Relaxed structures: Cu2CdSiTe4

The amount of Ge in Cu2CdSiTe4 was varied, by putting it in place of one Te atom in cells of 40, 16 and 8 atoms. In each cell the atoms and the lattice relaxed.

Cu2CdSiTe4 (I-42m), relaxed in WC (GPAW):
{"group": "I-42m", "cell": {"a": 6.086, "c": 11.771}, "sites": [["Cd", "2a", 0, 0, 0], ["Cu", "4d", 0, 0.5, 0.25], ["Si", "2b", 0, 0, 0.5], ["Te", "8i", 0.2315, 0.2315, 0.6356]]}

Ge substituting for Te in Cu2CdSiTe4 (I-42m), 5% Ge, relaxed in r2SCAN (our DFT code):
40
Lattice="-3.1317 9.1649 -5.9552 9.14 2.9822 -5.9362 -9.158 -2.9816 -5.964" pbc="T T T"
Cu -3.005 6.24 -14.929
Cu -0.181 9.002 -14.913
Ge -1.754 7.754 -13.566
Te -4.417 4.594 -13.486
Te 1.446 10.439 -13.479
Cd -0.23 6.314 -12.049
Si -3.045 9.052 -12.001
Si -3.066 3.095 -11.881
Cd -6.173 6.185 -11.896
Si 2.956 9.109 -11.882
Te 1.603 1.6 -10.273
Te -4.491 1.686 -10.294
Te -7.791 4.469 -10.315
Te -1.638 4.485 -10.305
Te 1.58 7.702 -10.289
Te -4.517 7.776 -10.286
Te 4.366 10.531 -10.279
Cu -3.045 0.064 -8.91
Cu -6.17 3.047 -8.903
Cu -0.017 3.057 -8.915
Cu -3.114 6.086 -8.949
Cu 3.074 6.155 -8.9
Cu -0.064 9.153 -8.949
Te 1.414 4.711 -7.551
Te -1.46 7.495 -7.555
Te -4.71 -1.351 -7.545
Te -1.401 1.427 -7.502
Te -7.598 1.457 -7.49
Te 7.423 4.604 -7.537
Te -4.765 4.719 -7.539
Si -6.143 0.047 -5.953
Cd -3.089 3.064 -5.962
Si -0.04 6.085 -5.974
Cd -3.137 9.158 -5.985
Cd 3.005 3.021 -5.911
Te -4.729 1.432 -4.333
Te 1.371 1.359 -4.348
Te -1.412 4.694 -4.343
Cu -3.131 -0.053 -2.975
Cu -0.025 3.01 -2.963

Ge substituting for Te in Cu2CdSiTe4 (I-42m), 5% Ge, relaxed in PBEsol (our DFT code):
40
Lattice="-3.0935 9.0815 -5.8918 9.0673 2.963 -5.881 -9.0811 -2.97 -5.9062" pbc="T T T"
Cu -2.987 6.127 -14.764
Cu -0.13 8.941 -14.751
Ge -1.729 7.687 -13.498
Te -4.407 4.525 -13.366
Te 1.459 10.381 -13.359
Cd -0.224 6.261 -11.955
Si -2.989 8.961 -11.893
Si -3.04 3.051 -11.764
Cd -6.106 6.115 -11.769
Si 2.951 9.041 -11.764
Te -4.454 1.643 -10.17
Te -7.709 4.425 -10.192
Te -1.607 4.46 -10.206
Te 1.557 7.627 -10.19
Te -4.469 7.701 -10.174
Te 1.591 1.568 -10.147
Te 4.365 10.438 -10.138
Cu -3.076 6.029 -8.86
Cu -0.049 9.07 -8.856
Cu -3.009 0.049 -8.816
Cu -6.11 3.008 -8.813
Cu -0.018 3.03 -8.836
Cu 3.035 6.091 -8.823
Te -4.658 -1.363 -7.486
Te 7.386 4.558 -7.472
Te -4.709 4.664 -7.482
Te 1.408 4.654 -7.492
Te -1.452 7.44 -7.493
Te -7.544 1.447 -7.428
Te -1.395 1.424 -7.439
Si -6.088 0.032 -5.891
Cd -3.063 3.038 -5.898
Cd 2.985 2.998 -5.853
Si -0.036 6.031 -5.91
Cd -3.098 9.069 -5.903
Te -4.68 1.424 -4.275
Te 1.368 1.353 -4.294
Te -1.403 4.635 -4.278
Cu -3.087 -0.043 -2.95
Cu -0.016 2.982 -2.928

Ge substituting for Te in Cu2CdSiTe4 (I-42m), 5% Ge, relaxed in HSE06 (VASP):
40
Lattice="-3.1544 9.1449 -6.0396 9.0608 2.9177 -6.0329 -9.0629 -2.9099 -6.0333" pbc="T T T"
Cu -2.749 6.522 -15.29
Cu -0.489 8.712 -15.237
Te -4.185 4.81 -13.664
Te 1.227 10.193 -13.677
Ge -1.727 7.663 -13.43
Si -3.024 3.151 -12.056
Cd -6.139 6.222 -12.101
Si 2.86 9.026 -12.07
Si -3.144 9.075 -12.062
Cd -0.15 6.138 -12.035
Te 1.596 1.583 -10.487
Te -4.473 1.751 -10.507
Te -7.743 4.507 -10.525
Te 4.246 10.492 -10.512
Te -1.646 4.407 -10.366
Te 1.576 7.68 -10.391
Te -4.557 7.777 -10.379
Cu -3.024 0.133 -9.078
Cu -3.125 6.075 -9.066
Cu -0.109 9.134 -9.073
Cu 0.077 3.035 -9.006
Cu -6.159 3.073 -9.05
Cu 3.179 6.234 -9.005
Te 7.255 4.535 -7.659
Te 1.471 4.75 -7.671
Te -4.659 -1.261 -7.628
Te -1.352 1.416 -7.587
Te -7.545 1.474 -7.571
Te -4.78 4.725 -7.613
Te -1.464 7.457 -7.648
Cd -3.081 3.054 -6.073
Si -0.03 6.047 -6.107
Si -6.089 0.098 -6.03
Cd 2.972 2.967 -6.045
Te -1.409 4.697 -4.486
Te 1.346 1.366 -4.404
Te -4.702 1.458 -4.401
Cu -3.252 -0.128 -2.974
Cu -0.098 2.989 -3.01
Cd -0.027 0.012 -0.107

Ge substituting for Te in Cu2CdSiTe4 (I-42m), 12.5% Ge, relaxed in r2SCAN (our DFT code):
16
Lattice="-3.0485 3.0485 -5.8664 3.0859 -3.0859 -5.9054 -6.0334 -6.0334 0" pbc="T T T"
Si -2.961 -3.072 -11.729
Te -4.411 -4.5 -10.167
Te -1.533 -1.622 -10.167
Cu -3.028 -6.176 -8.763
Cu -6.031 -3.045 -8.824
Cu 0.143 -3.006 -8.763
Cu -2.989 -0.002 -8.824
Ge 1.397 -1.397 -7.556
Te -1.351 -4.682 -7.461
Te -4.651 -1.382 -7.441
Te -1.389 1.389 -7.408
Cd 2.958 -2.958 -6.116
Si 0.113 -0.113 -5.984
Cd -3.005 -3.028 -5.841
Te -4.649 -4.682 -4.29
Te -1.352 -1.384 -4.29

Ge substituting for Te in Cu2CdSiTe4 (I-42m), 12.5% Ge, relaxed in PBEsol (our DFT code):
16
Lattice="-3.0211 3.0211 -5.8298 3.0483 -3.0483 -5.8585 -5.9823 -5.9823 0" pbc="T T T"
Si -2.955 -3.027 -11.641
Te -4.392 -4.466 -10.077
Te -1.516 -1.59 -10.077
Cu -5.986 -3.02 -8.751
Cu -2.962 0.004 -8.751
Cu -2.988 -6.102 -8.719
Cu 0.12 -2.994 -8.719
Ge 1.39 -1.39 -7.549
Te -1.366 -4.616 -7.422
Te -4.609 -1.373 -7.401
Te -1.395 1.395 -7.349
Cd 2.904 -2.904 -6.048
Si 0.119 -0.119 -5.95
Cd -2.992 -2.991 -5.797
Te -4.601 -4.64 -4.246
Te -1.343 -1.381 -4.246

Ge substituting for Te in Cu2CdSiTe4 (I-42m), 12.5% Ge, relaxed in HSE06 (VASP):
16
Lattice="-3.0705 3.0705 -5.9259 3.0905 -3.0905 -5.9469 -6.019 -6.019 0" pbc="T T T"
Si -2.98 -3.039 -11.824
Te -4.41 -4.461 -10.275
Te -1.558 -1.609 -10.275
Cu -6.04 -3.017 -8.895
Cu -3.002 0.021 -8.895
Ge 1.404 -1.404 -7.59
Te -1.35 -4.669 -7.477
Te -4.684 -1.335 -7.484
Te -1.392 1.392 -7.449
Cd 2.979 -2.979 -6.141
Si 0.095 -0.095 -6.027
Cd -3.039 -2.98 -5.884
Te -4.641 -4.687 -4.341
Te -1.332 -1.378 -4.341
Cu -6.085 -3.049 -2.941
Cu -2.97 0.066 -2.941

Ge substituting for Te in Cu2CdSiTe4 (I-42m), 25% Ge, relaxed in r2SCAN (our DFT code):
8
Lattice="-0.1873 5.9663 -0.0021 5.9663 -0.1873 0.0021 2.8876 2.8914 -5.9404" pbc="T T T"
Te 4.448 4.385 -4.297
Te 7.173 7.11 -4.297
Cu 5.866 2.727 -2.943
Cu 2.864 5.879 -2.945
Ge 4.275 1.504 -1.654
Te 1.452 4.327 -1.459
Cd 5.777 0.002 -0.161
Si 2.999 2.78 -0.062

Ge substituting for Te in Cu2CdSiTe4 (I-42m), 25% Ge, relaxed in PBEsol (our DFT code):
8
Lattice="-0.1688 5.914 -0.0077 5.914 -0.1688 0.0077 2.8653 2.8799 -5.8866" pbc="T T T"
Te 4.417 4.349 -4.245
Te 7.142 7.073 -4.245
Cu 5.847 2.736 -2.912
Cu 2.84 5.812 -2.92
Ge 4.244 1.501 -1.685
Te 1.435 4.31 -1.44
Cd 5.707 0.038 -0.138
Si 2.986 2.759 -0.068

Ge substituting for Te in Cu2CdSiTe4 (I-42m), 25% Ge, relaxed in WC (GPAW):
8
Lattice="-0.1779 5.9089 -0.0075 5.9089 -0.1779 0.0075 2.8584 2.8727 -5.9027" pbc="T T T"
Te 4.403 4.338 -4.258
Te 7.124 7.059 -4.258
Cu 5.84 2.731 -2.927
Cu 2.823 5.8 -2.935
Ge 4.247 1.484 -1.684
Te 1.422 4.309 -1.437
Cd 5.706 0.025 -0.132
Si 2.978 2.753 -0.068

Ge substituting for Te in Cu2CdSiTe4 (I-42m), 25% Ge, relaxed in HSE06 (VASP):
8
Lattice="-0.2703 5.9292 0.0672 5.9292 -0.2703 -0.0672 2.8944 2.7645 -6.0658" pbc="T T T"
Te 4.368 4.241 -4.402
Te 7.077 6.95 -4.402
Cu 5.816 2.556 -3.08
Cu 2.833 5.772 -3.013
Ge 4.2 1.459 -1.619
Te 1.4 4.259 -1.453
Cd 5.798 -0.139 -0.283
Si 2.927 2.732 -0.013
